Relaxed structures: Pb2BiNbO6

In Pb2BiNbO6, every Bi atom was replaced by Sb or La. Each began in the structure of Pb2BiNbO6, and the atoms and the lattice relaxed within its symmetry.

Pb2BiNbO6 (Pmm2), unstable to distortion according to a learned potential, relaxed in rVV10:
{"group": "Pmm2", "cell": {"a": 3.983, "b": 8.018, "c": 5.437}, "sites": [["Bi", "1c", 0.5, 0, 0.3713], ["Nb", "1d", 0.5, 0.5, 0.4059], ["O", "1a", 0, 0, 0.5667], ["O", "1b", 0, 0.5, 0.4861], ["O", "1c", 0.5, 0, 0.9589], ["O", "1d", 0.5, 0.5, 0.0732], ["O", "2h", 0.5, 0.2732, 0.5446], ["Pb", "2g", 0, 0.2311, 0.8341]]}

Pb2SbNbO6 (Pmm2), unstable to distortion according to a learned potential, relaxed in rVV10:
{"group": "Pmm2", "cell": {"a": 4.004, "b": 8.085, "c": 5.186}, "sites": [["Nb", "1d", 0.5, 0.5, 0.4061], ["O", "1a", 0, 0, 0.5542], ["O", "1b", 0, 0.5, 0.4931], ["O", "1c", 0.5, 0, 0.9769], ["O", "1d", 0.5, 0.5, 0.0566], ["O", "2h", 0.5, 0.2724, 0.5391], ["Pb", "2g", 0, 0.2327, 0.8381], ["Sb", "1c", 0.5, 0, 0.3783]]}
